Relaxed structures: MgTe

In MgTe, one Te atom in 18 was replaced by P or As. All runs used one cell of 36 atoms, in which the atoms and the lattice relaxed.

P substituting for Te in MgTe (P63mc), 1 in 18, spin-polarized, relaxed in PBEsol (VASP):
{"group": "R3m", "cell": {"a": 13.604, "c": 22.124}, "sites": [["Mg", "3a", 0, 0, 0.2211], ["Mg", "3a", 0, 0, 0.5547], ["Mg", "3a", 0, 0, 0.9027], ["Mg", "9b", 0.2, 0.1, 0.0511], ["Mg", "9b", 0.2214, 0.4429, 0.0542], ["Mg", "9b", 0.2216, 0.1108, 0.7231], ["Mg", "18c", 0.0001, 0.3343, 0.5553], ["P", "3a", 0, 0, 0.0148], ["Te", "3a", 0, 0, 0.3471], ["Te", "3a", 0, 0, 0.6803], ["Te", "9b", 0.218, 0.109, 0.8491], ["Te", "9b", 0.2219, 0.111, 0.1785], ["Te", "9b", 0.222, 0.4439, 0.1804], ["Te", "18c", 0.0036, 0.3346, 0.6814]]}

As substituting for Te in MgTe (P63mc), 1 in 18, spin-polarized, relaxed in PBEsol (VASP):
{"group": "R3m", "cell": {"a": 13.629, "c": 22.168}, "sites": [["As", "3a", 0, 0, 0.0143], ["Mg", "3a", 0, 0, 0.2212], ["Mg", "3a", 0, 0, 0.5546], ["Mg", "3a", 0, 0, 0.8985], ["Mg", "9b", 0.2061, 0.1031, 0.0526], ["Mg", "9b", 0.2216, 0.1108, 0.7227], ["Mg", "9b", 0.2217, 0.4435, 0.0545], ["Mg", "18c", 0.0003, 0.334, 0.5553], ["Te", "3a", 0, 0, 0.3472], ["Te", "3a", 0, 0, 0.6803], ["Te", "9b", 0.2195, 0.1097, 0.8484], ["Te", "9b", 0.222, 0.444, 0.1805], ["Te", "9b", 0.2222, 0.1111, 0.1795], ["Te", "18c", 0.0025, 0.3342, 0.6812]]}
